Orthorhombic Zr3AlO from first principles

The starting structure is a calculated one from the Alexandria database (agm002231105).

Method
r2SCAN: meta-GGA DFT (our DFT code), gave the structure
HSE06: hybrid DFT (our DFT code), relaxed for itself
PBEsol: plane-wave DFT (our DFT code), relaxed for itself
SevenNet-l3i5: machine-learned potential, relaxed for itself

Computing times, on virtual CPUs of a shared AMD EPYC server
Method | k-points | One run
r2SCAN (our DFT code) | 10×10×4 | 1.7 min on 1 CPU
r2SCAN (VASP) | 10×10×4 | not given
PBEsol (our DFT code) | 10×10×4 | 68 s on 1 CPU
r2SCAN (our DFT code, second run) | 10×10×4 | 51 s on 1 CPU
HSE06 (our DFT code) | 10×10×4 | 57 s on 8 CPUs
HSE12 (our DFT code) | 10×10×4 | 62 s on 8 CPUs
SevenNet-l3i5 | n/a | under 1 s on 1 CPU
One run is the wall time to compute the 10-atom cell from scratch, at fixed geometry with those k-points, plus any analysis of its bands, orbitals and charges, which differs between methods.

HSE06 tends to make a metal's bands too wide and its moments too large, so a GGA is often nearer to measurement. The density of states is a broadened average over interpolated bands, and can be 20% or more from the value at the Fermi level itself. The k-mesh alone can make changes of about 3% in the density of states, so its trend here is hardly resolved.

Structure
Orthorhombic, Cmcm (No. 63), with a = 3.390 Å, b = 11.432 Å, c = 8.901 Å
O 4a (0, 0, 0)
Al 4c (0, 0.2555, 1/4)
Zr 4c (0, 0.0465, 3/4), 8f (0, 0.6327, 0.046)

Stability
At 0 K, PBEsol finds no imaginary vibration at the zone centre.

Properties
Formation energy (eV/atom): r2SCAN gives −1.427, HSE06 gives −1.380, PBEsol gives −1.368, SevenNet-l3i5 gives −1.260
Volume per atom (Å³): r2SCAN gives 17.25, HSE06 gives 17.06, PBEsol gives 16.85, SevenNet-l3i5 gives 17.91
Bulk modulus (GPa): PBEsol gives 147, SevenNet-l3i5 gives 127
Density of states at E_F (states/eV per atom): r2SCAN gives 0.50, HSE06 gives 0.42, PBEsol gives 0.57
Shear modulus (GPa): PBEsol gives 74, SevenNet-l3i5 gives 48
Debye temperature from elasticity (K): PBEsol gives 446, SevenNet-l3i5 gives 364
Highest phonon at Γ (cm⁻¹): PBEsol gives 440, SevenNet-l3i5 gives 430

It has no band gap in r2SCAN, and the states at the Fermi level are mainly Zr d. It has none in HSE06 or HSE12 either.